Relaxed structures: CaNi2

In CaNi2, every Ni atom was replaced by Pd or Ir. Each began in the structure of CaNi2, and the atoms and the lattice relaxed within its symmetry.

CaPd2 (Fd-3m), held on the lattice of CaNi2, relaxed in PBEsol (VASP):
{"group": "Fd-3m", "origin": 2, "cell": {"a": 7.071}, "sites": [["Ca", "8a", 0.125, 0.125, 0.125], ["Pd", "16d", 0, 0, 0.5]]}
